Relaxed structures: Bi3Te2S

In Bi3Te2S, one Bi atom in 18 (next to 3 S) was replaced by Al, Zn or Ru. All runs used one cell of 36 atoms, in which the atoms and the lattice relaxed.

Bi3Te2S (P-3m1), relaxed in BEEF-vdW (VASP):
{"group": "P-3m1", "cell": {"a": 4.399, "c": 25.052}, "sites": [["Bi", "2c", 0, 0, 0.1096], ["Bi", "2d", "1/3", "2/3", 0.4654], ["Bi", "2d", "1/3", "2/3", 0.7213], ["S", "2d", "1/3", "2/3", 0.9394], ["Te", "2c", 0, 0, 0.3502], ["Te", "2d", "1/3", "2/3", 0.1949]]}

Al substituting for Bi (next to 3 S) in Bi3Te2S (P-3m1), 1 in 18, relaxed in r2SCAN+D3(BJ) (our DFT code):
{"group": "P31m", "cell": {"a": 7.458, "c": 23.975}, "sites": [["Al", "1a", 0, 0, 0.0755], ["Bi", "1a", 0, 0, 0.8957], ["Bi", "2b", "1/3", "2/3", 0.1106], ["Bi", "2b", "1/3", "2/3", 0.8958], ["Bi", "3c", 0, 0.3333, 0.5351], ["Bi", "3c", 0, 0.337, 0.2768], ["Bi", "3c", 0, 0.6666, 0.7227], ["Bi", "3c", 0, 0.6669, 0.4641], ["S", "3c", 0, 0.2954, 0.0604], ["S", "3c", 0, 0.6631, 0.9474], ["Te", "1a", 0, 0, 0.3515], ["Te", "1a", 0, 0, 0.6489], ["Te", "2b", "1/3", "2/3", 0.3504], ["Te", "2b", "1/3", "2/3", 0.6485], ["Te", "3c", 0, 0.3315, 0.8087], ["Te", "3c", 0, 0.6632, 0.1907]]}

Al substituting for Bi (next to 3 S) in Bi3Te2S (P-3m1), 1 in 18, relaxed in rVV10 (our DFT code):
{"group": "P31m", "cell": {"a": 7.617, "c": 23.854}, "sites": [["Al", "1a", 0, 0, 0.0727], ["Bi", "1a", 0, 0, 0.8983], ["Bi", "2b", "1/3", "2/3", 0.1078], ["Bi", "2b", "1/3", "2/3", 0.8987], ["Bi", "3c", 0, 0.3341, 0.536], ["Bi", "3c", 0, 0.3387, 0.2775], ["Bi", "3c", 0, 0.6669, 0.722], ["Bi", "3c", 0, 0.6677, 0.4631], ["S", "3c", 0, 0.2935, 0.0571], ["S", "3c", 0, 0.6615, 0.9512], ["Te", "1a", 0, 0, 0.3533], ["Te", "1a", 0, 0, 0.6463], ["Te", "2b", "1/3", "2/3", 0.3532], ["Te", "2b", "1/3", "2/3", 0.6461], ["Te", "3c", 0, 0.3309, 0.8095], ["Te", "3c", 0, 0.6634, 0.1897]]}

Al substituting for Bi (next to 3 S) in Bi3Te2S (P-3m1), 1 in 18, relaxed in BEEF-vdW (VASP):
{"group": "P31m", "cell": {"a": 7.597, "c": 25.158}, "sites": [["Al", "1a", 0, 0, 0.0785], ["Bi", "1a", 0, 0, 0.8897], ["Bi", "2b", "1/3", "2/3", 0.1168], ["Bi", "2b", "1/3", "2/3", 0.8904], ["Bi", "3c", 0, 0.3334, 0.5343], ["Bi", "3c", 0, 0.3377, 0.2786], ["Bi", "3c", 0, 0.6668, 0.7215], ["Bi", "3c", 0, 0.667, 0.4653], ["S", "3c", 0, 0.2929, 0.0671], ["S", "3c", 0, 0.6655, 0.9395], ["Te", "1a", 0, 0, 0.3506], ["Te", "1a", 0, 0, 0.6502], ["Te", "2b", "1/3", "2/3", 0.3494], ["Te", "2b", "1/3", "2/3", 0.6501], ["Te", "3c", 0, 0.3327, 0.8051], ["Te", "3c", 0, 0.659, 0.1945]]}

Al substituting for Bi (next to 3 S) in Bi3Te2S (P-3m1), 1 in 18, relaxed in HSE06+D3(BJ) (our DFT code):
{"group": "P31m", "cell": {"a": 7.326, "c": 23.055}, "sites": [["Al", "1a", 0, 0, 0.9044], ["Bi", "1a", 0, 0, 0.0986], ["Bi", "2b", "1/3", "2/3", 0.1027], ["Bi", "2b", "1/3", "2/3", 0.8953], ["Bi", "3c", 0, 0.333, 0.5385], ["Bi", "3c", 0, 0.3345, 0.279], ["Bi", "3c", 0, 0.6613, 0.7235], ["Bi", "3c", 0, 0.6664, 0.4643], ["S", "3c", 0, 0.3428, 0.0479], ["S", "3c", 0, 0.7095, 0.9411], ["Te", "1a", 0, 0, 0.3554], ["Te", "1a", 0, 0, 0.6479], ["Te", "2b", "1/3", "2/3", 0.3562], ["Te", "2b", "1/3", "2/3", 0.6464], ["Te", "3c", 0, 0.3235, 0.8123], ["Te", "3c", 0, 0.6723, 0.1909]]}

Zn substituting for Bi (next to 3 S) in Bi3Te2S (P-3m1), 1 in 18, relaxed in r2SCAN+D3(BJ) (our DFT code):
{"group": "P31m", "cell": {"a": 7.413, "c": 23.979}, "sites": [["Bi", "1a", 0, 0, 0.1019], ["Bi", "2b", "1/3", "2/3", 0.1017], ["Bi", "2b", "1/3", "2/3", 0.8934], ["Bi", "3c", 0, 0.3308, 0.5382], ["Bi", "3c", 0, 0.333, 0.2765], ["Bi", "3c", 0, 0.6612, 0.7242], ["Bi", "3c", 0, 0.6657, 0.4662], ["S", "3c", 0, 0.3344, 0.0502], ["S", "3c", 0, 0.6885, 0.9417], ["Te", "1a", 0, 0, 0.3516], ["Te", "1a", 0, 0, 0.6472], ["Te", "2b", "1/3", "2/3", 0.3513], ["Te", "2b", "1/3", "2/3", 0.648], ["Te", "3c", 0, 0.3342, 0.8067], ["Te", "3c", 0, 0.6667, 0.1903], ["Zn", "1a", 0, 0, 0.9286]]}

Zn substituting for Bi (next to 3 S) in Bi3Te2S (P-3m1), 1 in 18, relaxed in rVV10 (our DFT code):
{"group": "P31m", "cell": {"a": 7.562, "c": 23.991}, "sites": [["Bi", "1a", 0, 0, 0.9011], ["Bi", "2b", "1/3", "2/3", 0.1038], ["Bi", "2b", "1/3", "2/3", 0.9009], ["Bi", "3c", 0, 0.3345, 0.5356], ["Bi", "3c", 0, 0.3402, 0.2754], ["Bi", "3c", 0, 0.667, 0.7234], ["Bi", "3c", 0, 0.6695, 0.4611], ["S", "3c", 0, 0.3108, 0.0547], ["S", "3c", 0, 0.6644, 0.9534], ["Te", "1a", 0, 0, 0.3533], ["Te", "1a", 0, 0, 0.6468], ["Te", "2b", "1/3", "2/3", 0.3534], ["Te", "2b", "1/3", "2/3", 0.6471], ["Te", "3c", 0, 0.3327, 0.8108], ["Te", "3c", 0, 0.6673, 0.1915], ["Zn", "1a", 0, 0, 0.0704]]}

Zn substituting for Bi (next to 3 S) in Bi3Te2S (P-3m1), 1 in 18, relaxed in BEEF-vdW (VASP):
{"group": "P31m", "cell": {"a": 7.535, "c": 25.227}, "sites": [["Bi", "1a", 0, 0, 0.1082], ["Bi", "2b", "1/3", "2/3", 0.1078], ["Bi", "2b", "1/3", "2/3", 0.8872], ["Bi", "3c", 0, 0.3303, 0.5391], ["Bi", "3c", 0, 0.3331, 0.2779], ["Bi", "3c", 0, 0.6609, 0.7222], ["Bi", "3c", 0, 0.6657, 0.4671], ["S", "3c", 0, 0.3335, 0.0585], ["S", "3c", 0, 0.6873, 0.9343], ["Te", "1a", 0, 0, 0.3501], ["Te", "1a", 0, 0, 0.6472], ["Te", "2b", "1/3", "2/3", 0.3498], ["Te", "2b", "1/3", "2/3", 0.6487], ["Te", "3c", 0, 0.3362, 0.8019], ["Te", "3c", 0, 0.6665, 0.194], ["Zn", "1a", 0, 0, 0.9225]]}

Ru substituting for Bi (next to 3 S) in Bi3Te2S (P-3m1), 1 in 18, relaxed in r2SCAN+D3(BJ) (our DFT code):
{"group": "P31m", "cell": {"a": 7.497, "c": 22.918}, "sites": [["Bi", "1a", 0, 0, 0.9768], ["Bi", "2b", "1/3", "2/3", 0.0814], ["Bi", "2b", "1/3", "2/3", 0.8989], ["Bi", "3c", 0, 0.3317, 0.5336], ["Bi", "3c", 0, 0.3365, 0.2644], ["Bi", "3c", 0, 0.6604, 0.7258], ["Bi", "3c", 0, 0.6663, 0.4594], ["Ru", "1a", 0, 0, 0.1236], ["S", "3c", 0, 0.2506, 0.0622], ["S", "3c", 0, 0.6022, 0.9623], ["Te", "1a", 0, 0, 0.3406], ["Te", "1a", 0, 0, 0.648], ["Te", "2b", "1/3", "2/3", 0.3413], ["Te", "2b", "1/3", "2/3", 0.6462], ["Te", "3c", 0, 0.3242, 0.8108], ["Te", "3c", 0, 0.6654, 0.1732]]}

Ru substituting for Bi (next to 3 S) in Bi3Te2S (P-3m1), 1 in 18, relaxed in rVV10 (our DFT code):
{"group": "P31m", "cell": {"a": 7.652, "c": 23.065}, "sites": [["Bi", "1a", 0, 0, 0.026], ["Bi", "2b", "1/3", "2/3", 0.1012], ["Bi", "2b", "1/3", "2/3", 0.9176], ["Bi", "3c", 0, 0.3338, 0.5416], ["Bi", "3c", 0, 0.3405, 0.2756], ["Bi", "3c", 0, 0.6627, 0.7328], ["Bi", "3c", 0, 0.6685, 0.4662], ["Ru", "1a", 0, 0, 0.8784], ["S", "3c", 0, 0.3924, 0.038], ["S", "3c", 0, 0.7473, 0.9389], ["Te", "1a", 0, 0, 0.354], ["Te", "1a", 0, 0, 0.6566], ["Te", "2b", "1/3", "2/3", 0.3561], ["Te", "2b", "1/3", "2/3", 0.6548], ["Te", "3c", 0, 0.3305, 0.8257], ["Te", "3c", 0, 0.677, 0.1897]]}

Ru substituting for Bi (next to 3 S) in Bi3Te2S (P-3m1), 1 in 18, relaxed in BEEF-vdW (VASP):
{"group": "P31m", "cell": {"a": 7.647, "c": 23.598}, "sites": [["Bi", "1a", 0, 0, 0.0188], ["Bi", "2b", "1/3", "2/3", 0.101], ["Bi", "2b", "1/3", "2/3", 0.9156], ["Bi", "3c", 0, 0.3339, 0.5395], ["Bi", "3c", 0, 0.3401, 0.2745], ["Bi", "3c", 0, 0.6629, 0.7355], ["Bi", "3c", 0, 0.6688, 0.466], ["Ru", "1a", 0, 0, 0.8779], ["S", "3c", 0, 0.3927, 0.0404], ["S", "3c", 0, 0.7461, 0.9365], ["Te", "1a", 0, 0, 0.3517], ["Te", "1a", 0, 0, 0.6615], ["Te", "2b", "1/3", "2/3", 0.3528], ["Te", "2b", "1/3", "2/3", 0.66], ["Te", "3c", 0, 0.3296, 0.8268], ["Te", "3c", 0, 0.6721, 0.1912]]}
